Relaxed structures: Rb2MoO2S2

In Rb2MoO2S2, one Mo atom in 4 was replaced by V, Nb or W. All runs used one cell of 28 atoms, in which the atoms and the lattice relaxed.

Rb2MoO2S2 (C2/c), relaxed in r2SCAN+D3(BJ):
{"group": "C2/c", "cell": {"a": 11.262, "b": 7.342, "c": 9.644, "beta": 119.48}, "sites": [["Mo", "4e", 0, 0.422, 0.75], ["O", "8f", 0.1469, 0.4442, 0.3236], ["Rb", "8f", 0.2026, 0.0567, 0.3351], ["S", "8f", 0.0153, 0.2441, 0.9442]]}

V substituting for Mo in Rb2MoO2S2 (C2/c), 1 in 4, spin-polarized, relaxed in HSE06:
{"group": "C2", "cell": {"a": 17.301, "b": 7.352, "c": 11.906, "beta": 93.04}, "sites": [["Mo", "2a", 0, 0.9504, 0], ["Mo", "4c", 0.2468, 0.307, 0.7488], ["O", "4c", 0.0372, 0.8165, 0.896], ["O", "4c", 0.0379, 0.2923, 0.4015], ["O", "4c", 0.2084, 0.4392, 0.8526], ["O", "4c", 0.2156, 0.9426, 0.3541], ["Rb", "4c", 0.0353, 0.4297, 0.8212], ["Rb", "4c", 0.0436, 0.9256, 0.3248], ["Rb", "4c", 0.2069, 0.3291, 0.4207], ["Rb", "4c", 0.2087, 0.8239, 0.9247], ["S", "4c", 0.0808, 0.6252, 0.5659], ["S", "4c", 0.0931, 0.1275, 0.0729], ["S", "4c", 0.1548, 0.1316, 0.6721], ["S", "4c", 0.1611, 0.6277, 0.1774], ["V", "2b", 0, 0.4137, 0.5]]}

V substituting for Mo in Rb2MoO2S2 (C2/c), 1 in 4, spin-polarized, relaxed in PBEsol:
{"group": "C2", "cell": {"a": 16.938, "b": 7.223, "c": 11.546, "beta": 95.38}, "sites": [["Mo", "2a", 0, 0.9498, 0], ["Mo", "4c", 0.248, 0.3097, 0.7497], ["O", "4c", 0.0371, 0.8136, 0.892], ["O", "4c", 0.0373, 0.2912, 0.3978], ["O", "4c", 0.2098, 0.4434, 0.8579], ["O", "4c", 0.214, 0.9471, 0.3569], ["Rb", "4c", 0.0372, 0.4257, 0.8257], ["Rb", "4c", 0.0436, 0.9194, 0.3315], ["Rb", "4c", 0.2056, 0.3323, 0.4166], ["Rb", "4c", 0.2073, 0.8282, 0.919], ["S", "4c", 0.0884, 0.6184, 0.5743], ["S", "4c", 0.0965, 0.1301, 0.0781], ["S", "4c", 0.1521, 0.1326, 0.667], ["S", "4c", 0.1571, 0.6252, 0.1716], ["V", "2b", 0, 0.4163, 0.5]]}

V substituting for Mo in Rb2MoO2S2 (C2/c), 1 in 4, spin-polarized, relaxed in r2SCAN:
{"group": "C2", "cell": {"a": 17.013, "b": 7.361, "c": 11.575, "beta": 95.3}, "sites": [["Mo", "2a", 0, 0.9528, 0], ["Mo", "4c", 0.2475, 0.3046, 0.7496], ["O", "4c", 0.0365, 0.8187, 0.8924], ["O", "4c", 0.0368, 0.2978, 0.3981], ["O", "4c", 0.2096, 0.4371, 0.8567], ["O", "4c", 0.2161, 0.9403, 0.3574], ["Rb", "4c", 0.0366, 0.431, 0.8285], ["Rb", "4c", 0.0438, 0.9269, 0.3326], ["Rb", "4c", 0.2068, 0.3255, 0.4144], ["Rb", "4c", 0.2081, 0.8231, 0.9166], ["S", "4c", 0.0871, 0.6244, 0.5718], ["S", "4c", 0.0966, 0.1303, 0.0773], ["S", "4c", 0.1523, 0.1275, 0.6689], ["S", "4c", 0.1566, 0.6265, 0.1718], ["V", "2b", 0, 0.4203, 0.5]]}

V substituting for Mo in Rb2MoO2S2 (C2/c), 1 in 4, spin-polarized, relaxed in r2SCAN+D3(BJ):
{"group": "C2", "cell": {"a": 16.847, "b": 7.326, "c": 11.312, "beta": 96.74}, "sites": [["Mo", "2a", 0, 0.9549, 0], ["Mo", "4c", 0.2477, 0.3022, 0.75], ["O", "4c", 0.0359, 0.3012, 0.396], ["O", "4c", 0.036, 0.8207, 0.8903], ["O", "4c", 0.2102, 0.4348, 0.8592], ["O", "4c", 0.2168, 0.9382, 0.3594], ["Rb", "4c", 0.038, 0.4326, 0.8341], ["Rb", "4c", 0.045, 0.928, 0.3382], ["Rb", "4c", 0.2057, 0.3234, 0.4089], ["Rb", "4c", 0.2071, 0.822, 0.9106], ["S", "4c", 0.0896, 0.6265, 0.5754], ["S", "4c", 0.0982, 0.1331, 0.081], ["S", "4c", 0.1511, 0.1233, 0.6661], ["S", "4c", 0.1544, 0.6244, 0.1677], ["V", "2b", 0, 0.424, 0.5]]}

Nb substituting for Mo in Rb2MoO2S2 (C2/c), 1 in 4, spin-polarized, relaxed in HSE06:
{"group": "C2", "cell": {"a": 17.169, "b": 7.429, "c": 12.009, "beta": 93.98}, "sites": [["Mo", "2a", 0, 0.9461, 0], ["Mo", "4c", 0.2427, 0.3104, 0.7471], ["Nb", "2b", 0, 0.4114, 0.5], ["O", "4c", 0.036, 0.8131, 0.8968], ["O", "4c", 0.0438, 0.284, 0.3958], ["O", "4c", 0.2051, 0.4378, 0.8517], ["O", "4c", 0.2173, 0.9469, 0.3509], ["Rb", "4c", 0.031, 0.4273, 0.8238], ["Rb", "4c", 0.0459, 0.9256, 0.3234], ["Rb", "4c", 0.2091, 0.8163, 0.9275], ["Rb", "4c", 0.2134, 0.3291, 0.4177], ["S", "4c", 0.0845, 0.6382, 0.5727], ["S", "4c", 0.0949, 0.1213, 0.0716], ["S", "4c", 0.1484, 0.1475, 0.6632], ["S", "4c", 0.1665, 0.6238, 0.1805]]}

Nb substituting for Mo in Rb2MoO2S2 (C2/c), 1 in 4, spin-polarized, relaxed in PBEsol:
{"group": "C2", "cell": {"a": 16.957, "b": 7.264, "c": 11.588, "beta": 96.65}, "sites": [["Mo", "2a", 0, 0.9455, 0], ["Mo", "4c", 0.2459, 0.3135, 0.7495], ["Nb", "2b", 0, 0.4167, 0.5], ["O", "4c", 0.0353, 0.8096, 0.8922], ["O", "4c", 0.0417, 0.2844, 0.391], ["O", "4c", 0.2093, 0.4434, 0.8589], ["O", "4c", 0.2146, 0.9507, 0.3535], ["Rb", "4c", 0.0361, 0.4216, 0.8306], ["Rb", "4c", 0.0458, 0.917, 0.3317], ["Rb", "4c", 0.2054, 0.8256, 0.9177], ["Rb", "4c", 0.2096, 0.3331, 0.4145], ["S", "4c", 0.0946, 0.6274, 0.5842], ["S", "4c", 0.0977, 0.1249, 0.0775], ["S", "4c", 0.1478, 0.1459, 0.6605], ["S", "4c", 0.1611, 0.6219, 0.1725]]}

Nb substituting for Mo in Rb2MoO2S2 (C2/c), 1 in 4, spin-polarized, relaxed in r2SCAN:
{"group": "C2", "cell": {"a": 17.04, "b": 7.408, "c": 11.616, "beta": 96.54}, "sites": [["Mo", "2a", 0, 0.949, 0], ["Mo", "4c", 0.2454, 0.3081, 0.7497], ["Nb", "2b", 0, 0.4182, 0.5], ["O", "4c", 0.0347, 0.8154, 0.8926], ["O", "4c", 0.0416, 0.2892, 0.3916], ["O", "4c", 0.2089, 0.4372, 0.8576], ["O", "4c", 0.2169, 0.9438, 0.354], ["Rb", "4c", 0.0354, 0.4272, 0.8334], ["Rb", "4c", 0.0462, 0.9242, 0.332], ["Rb", "4c", 0.2063, 0.8212, 0.9152], ["Rb", "4c", 0.2108, 0.3266, 0.412], ["S", "4c", 0.092, 0.6342, 0.5812], ["S", "4c", 0.0977, 0.1256, 0.0765], ["S", "4c", 0.1482, 0.14, 0.6629], ["S", "4c", 0.1602, 0.6238, 0.1721]]}

Nb substituting for Mo in Rb2MoO2S2 (C2/c), 1 in 4, spin-polarized, relaxed in r2SCAN+D3(BJ):
{"group": "C2", "cell": {"a": 16.906, "b": 7.367, "c": 11.346, "beta": 98.15}, "sites": [["Mo", "2a", 0, 0.9516, 0], ["Mo", "4c", 0.2461, 0.3057, 0.7506], ["Nb", "2b", 0, 0.4208, 0.5], ["O", "4c", 0.0341, 0.8178, 0.8905], ["O", "4c", 0.0406, 0.292, 0.3891], ["O", "4c", 0.2101, 0.4353, 0.8603], ["O", "4c", 0.2176, 0.9412, 0.3562], ["Rb", "4c", 0.0376, 0.4291, 0.8399], ["Rb", "4c", 0.0476, 0.9248, 0.338], ["Rb", "4c", 0.2045, 0.8216, 0.9078], ["Rb", "4c", 0.2092, 0.324, 0.4067], ["S", "4c", 0.0943, 0.6362, 0.5856], ["S", "4c", 0.0992, 0.1291, 0.0807], ["S", "4c", 0.1475, 0.1345, 0.6609], ["S", "4c", 0.1574, 0.6225, 0.1669]]}

W substituting for Mo in Rb2MoO2S2 (C2/c), 1 in 4, relaxed in HSE06:
{"group": "C2", "cell": {"a": 17.288, "b": 7.356, "c": 11.929, "beta": 91.82}, "sites": [["Mo", "2a", 0, 0.9484, 0], ["Mo", "4c", 0.2498, 0.3011, 0.75], ["O", "4c", 0.0385, 0.8145, 0.8961], ["O", "4c", 0.0392, 0.3141, 0.3957], ["O", "4c", 0.2112, 0.435, 0.8538], ["O", "4c", 0.2115, 0.935, 0.3537], ["Rb", "4c", 0.0397, 0.4285, 0.8259], ["Rb", "4c", 0.0401, 0.9309, 0.3249], ["Rb", "4c", 0.2101, 0.8206, 0.9248], ["Rb", "4c", 0.2104, 0.3203, 0.4244], ["S", "4c", 0.0921, 0.1256, 0.0724], ["S", "4c", 0.0923, 0.627, 0.5739], ["S", "4c", 0.1579, 0.1242, 0.6769], ["S", "4c", 0.1582, 0.624, 0.1771], ["W", "2b", 0, 0.4503, 0.5]]}

W substituting for Mo in Rb2MoO2S2 (C2/c), 1 in 4, relaxed in PBEsol:
{"group": "C2", "cell": {"a": 16.934, "b": 7.251, "c": 11.541, "beta": 94.12}, "sites": [["Mo", "2a", 0, 0.9486, 0], ["Mo", "4c", 0.2499, 0.3009, 0.7501], ["O", "4c", 0.0381, 0.8128, 0.8917], ["O", "4c", 0.0387, 0.3126, 0.3915], ["O", "4c", 0.2117, 0.4367, 0.8582], ["O", "4c", 0.2118, 0.9367, 0.3581], ["Rb", "4c", 0.0412, 0.4257, 0.8312], ["Rb", "4c", 0.0414, 0.9277, 0.3302], ["Rb", "4c", 0.2087, 0.8235, 0.9194], ["Rb", "4c", 0.2091, 0.3232, 0.4193], ["S", "4c", 0.0955, 0.1286, 0.0773], ["S", "4c", 0.0957, 0.6301, 0.5785], ["S", "4c", 0.1545, 0.1212, 0.6722], ["S", "4c", 0.1547, 0.6208, 0.1723], ["W", "2b", 0, 0.4506, 0.5]]}

W substituting for Mo in Rb2MoO2S2 (C2/c), 1 in 4, relaxed in r2SCAN:
{"group": "C2", "cell": {"a": 17.045, "b": 7.372, "c": 11.552, "beta": 94.38}, "sites": [["Mo", "2a", 0, 0.9506, 0], ["Mo", "4c", 0.25, 0.2989, 0.75], ["O", "4c", 0.0374, 0.8167, 0.8921], ["O", "4c", 0.0378, 0.3167, 0.3921], ["O", "4c", 0.2124, 0.4329, 0.8577], ["O", "4c", 0.2125, 0.9327, 0.3577], ["Rb", "4c", 0.0411, 0.4296, 0.834], ["Rb", "4c", 0.0412, 0.9318, 0.3332], ["Rb", "4c", 0.2088, 0.8196, 0.9163], ["Rb", "4c", 0.209, 0.3192, 0.4161], ["S", "4c", 0.0955, 0.128, 0.0774], ["S", "4c", 0.0956, 0.6292, 0.5785], ["S", "4c", 0.1546, 0.1215, 0.6722], ["S", "4c", 0.1547, 0.6216, 0.1721], ["W", "2b", 0, 0.4526, 0.5]]}

W substituting for Mo in Rb2MoO2S2 (C2/c), 1 in 4, relaxed in r2SCAN+D3(BJ):
{"group": "C2", "cell": {"a": 16.89, "b": 7.346, "c": 11.273, "beta": 96.07}, "sites": [["Mo", "2a", 0, 0.9525, 0], ["Mo", "4c", 0.25, 0.2969, 0.75], ["O", "4c", 0.0367, 0.8188, 0.8899], ["O", "4c", 0.0371, 0.3189, 0.3899], ["O", "4c", 0.2132, 0.4306, 0.86], ["O", "4c", 0.2132, 0.9305, 0.36], ["Rb", "4c", 0.0425, 0.4311, 0.8405], ["Rb", "4c", 0.0427, 0.9333, 0.3397], ["Rb", "4c", 0.2074, 0.8182, 0.9102], ["Rb", "4c", 0.2076, 0.3178, 0.4099], ["S", "4c", 0.0971, 0.1304, 0.0816], ["S", "4c", 0.0973, 0.6318, 0.5827], ["S", "4c", 0.1529, 0.1191, 0.6681], ["S", "4c", 0.153, 0.6189, 0.1681], ["W", "2b", 0, 0.4547, 0.5]]}
